Relaxed structures: In3Ga2P3As2

In In3Ga2P3As2, a fraction x of the As atoms was replaced by Sb. Every composition used one cell of 20 atoms with 4 of these sites, and the atoms and the lattice relaxed.

In3Ga2P3Sb2 (Cm), relaxed in PBE (VASP):
{"group": "Cm", "cell": {"a": 7.398, "b": 4.292, "c": 17.754, "beta": 97.86}, "sites": [["Ga", "2a", 0.2022, 0, 0.6067], ["Ga", "2a", 0.2998, 0.5, 0.3997], ["In", "2a", 0.0959, 0.5, 0.7904], ["In", "2a", 0.4062, 0, 0.2176], ["In", "2a", 0.4944, 0.5, 0.9828], ["P", "2a", 0.0478, 0.5, 0.6433], ["P", "2a", 0.2552, 0.5, 0.2638], ["P", "2a", 0.4453, 0.5, 0.8379], ["Sb", "2a", 0.1512, 0, 0.4534], ["Sb", "2a", 0.352, 0, 0.0544]]}
